Computed properties of SnWS2Se2 (Cm)

SnWS2Se2 was built from SnMoS2Se2 (Cm; itself made from SnSSe by substitution) by replacing Mo by W.

rVV10: plane-wave DFT, gave the structure

Computing times, on virtual CPUs of a shared Intel Xeon (Granite Rapids) server
Method | k-points | One run
rVV10 | 11×7×11 | 2 min on 4 CPUs
r2SCAN | 11×7×11 | 2.5 min on 2 CPUs
HSEsol | 6×4×6 | 3.6 min on 6 CPUs
One run is the wall time to compute the 6-atom cell from scratch, at fixed geometry with those k-points, plus any analysis of its bands, orbitals and charges, which differs between methods.

A machine-learned potential finds that this structure, once disturbed, distorts and gains at least 33 meV per atom. The density of states is a broadened average over interpolated bands, and can be 20% or more from the value at the Fermi level itself. The formation energy's elemental references include the S8 molecule. The geometry comes from the rVV10 functional, which tends to make lattice constants too large, by up to about 3%.

Monoclinic, Cm (No. 8), with a = 13.284 Å, b = 3.608 Å, c = 6.912 Å, β = 119.2°
S 2a (0.6240, 0, 0.939), 2a (0.1250, 0, 0.498)
Se 2a (0.3746, 0, 0.404), 2a (0.8676, 0, 0.829)
W 2a (0.0215, 0, 0.678)
Sn 2a (0.4874, 0, 0.152)

Method | Formation energy (eV/atom) | Volume per atom (Å³) | Density of states at E_F (states/eV per atom)
rVV10 | −0.393 | 24.10 | 0.25

It has no band gap in rVV10, and the states at the Fermi level are mainly W d and Se p.